Relaxed structures: Al2PAs

The P and As atoms of Al2PAs were arranged in different patterns on the sites that they share. All patterns used one cell of 16 atoms with 8 of these sites, and the atoms and the lattice relaxed.

Al2PAs (P1), relaxed in PBEsol (GPAW):
16
Lattice="-2.7899 2.79 5.5735 2.7896 -2.7896 5.5731 5.5831 5.5832 0" pbc="T T T"
P -0.008 2.712 2.786
P 2.806 5.525 2.784
Al 1.364 1.292 4.147
Al 4.192 4.187 4.193
As 2.783 2.713 5.57
As -0.012 5.505 5.573
P 5.596 5.526 5.572
As 2.802 8.319 5.577
Al -1.33 1.332 6.954
Al 4.187 1.326 7.028
Al 1.358 4.086 7.001
Al 6.95 4.154 6.982
P -0.013 2.713 8.363
As 2.8 5.528 8.36
Al 1.39 1.329 9.692
Al 4.22 4.091 9.738

Al2PAs (R3m), relaxed in HSE06 (VASP):
{"group": "R3m", "cell": {"a": 3.94, "c": 19.307}, "sites": [["Al", "3a", 0, 0, 0.1214], ["Al", "3a", 0, 0, 0.6165], ["As", "3a", 0, 0, 0.9943], ["P", "3a", 0, 0, 0.4937]]}
